Relaxed structures: Nb2W5

In Nb2W5, every W atom was replaced by Mo or Ta. Each began in the structure of Nb2W5, and the atoms and the lattice relaxed within its symmetry.

Nb2W5 (R-3m), relaxed in optPBE-vdW (VASP):
{"group": "R-3m", "cell": {"a": 4.551, "c": 19.571}, "sites": [["Nb", "6c", 0, 0, 0.2856], ["W", "3a", 0, 0, 0], ["W", "6c", 0, 0, 0.1419], ["W", "6c", 0, 0, 0.4306]]}

Nb2Mo5 (R-3m), relaxed in PBEsol (VASP):
{"group": "R-3m", "cell": {"a": 4.479, "c": 19.213}, "sites": [["Mo", "3a", 0, 0, 0], ["Mo", "6c", 0, 0, 0.1416], ["Mo", "6c", 0, 0, 0.431], ["Nb", "6c", 0, 0, 0.2856]]}

Nb2Mo5 (R-3m), relaxed in optPBE-vdW (VASP):
{"group": "R-3m", "cell": {"a": 4.534, "c": 19.457}, "sites": [["Mo", "3a", 0, 0, 0], ["Mo", "6c", 0, 0, 0.1415], ["Mo", "6c", 0, 0, 0.431], ["Nb", "6c", 0, 0, 0.2857]]}

Nb2Ta5 (R-3m), relaxed in PBEsol (VASP):
{"group": "R-3m", "cell": {"a": 4.637, "c": 19.863}, "sites": [["Nb", "6c", 0, 0, 0.285], ["Ta", "3a", 0, 0, 0], ["Ta", "6c", 0, 0, 0.1437], ["Ta", "6c", 0, 0, 0.4284]]}

Nb2Ta5 (R-3m), relaxed in optPBE-vdW (VASP):
{"group": "R-3m", "cell": {"a": 4.698, "c": 20.123}, "sites": [["Nb", "6c", 0, 0, 0.285], ["Ta", "3a", 0, 0, 0], ["Ta", "6c", 0, 0, 0.1437], ["Ta", "6c", 0, 0, 0.4284]]}

Nb2Ta5 (R-3m), held on the lattice of Nb2W5, relaxed in r2SCAN (VASP):
{"group": "R-3m", "cell": {"a": 4.526, "c": 19.472}, "sites": [["Nb", "6c", 0, 0, 0.285], ["Ta", "3a", 0, 0, 0], ["Ta", "6c", 0, 0, 0.1438], ["Ta", "6c", 0, 0, 0.4281]]}

Nb2Ta5 (R-3m), held on the lattice of Nb2W5, relaxed in PBEsol (VASP):
{"group": "R-3m", "cell": {"a": 4.499, "c": 19.342}, "sites": [["Nb", "6c", 0, 0, 0.2851], ["Ta", "3a", 0, 0, 0], ["Ta", "6c", 0, 0, 0.1437], ["Ta", "6c", 0, 0, 0.428]]}

Nb2Ta5 (R-3m), held on the lattice of Nb2W5, relaxed in optPBE-vdW (VASP):
{"group": "R-3m", "cell": {"a": 4.551, "c": 19.571}, "sites": [["Nb", "6c", 0, 0, 0.2851], ["Ta", "3a", 0, 0, 0], ["Ta", "6c", 0, 0, 0.1437], ["Ta", "6c", 0, 0, 0.428]]}
